Relaxed structures: PtPdSi2

Films of PtPdSi2 with (010) faces were cut to different thicknesses. Each has the bulk's composition, and bare surfaces. Indices refer to the conventional cell of the ordered crystal (Pmc21). The in-plane lattice was held at the bulk's, and all atoms relaxed.

The (010) surface of PtPdSi2 (Pmc21), 6.0 Å film, relaxed in PBEsol (VASP):
8
Lattice="5.5679 0 0 0 3.5246 0 0 0 18.2524" pbc="T T F"
Pt 2.997 0 6.782
Si 4.502 1.762 7.116
Si 0.869 0 7.819
Pd 2.767 1.762 8.933
Pd 5.551 1.762 9.319
Si 3.653 0 10.434
Si 1.718 1.762 11.136
Pt 0.213 0 11.47
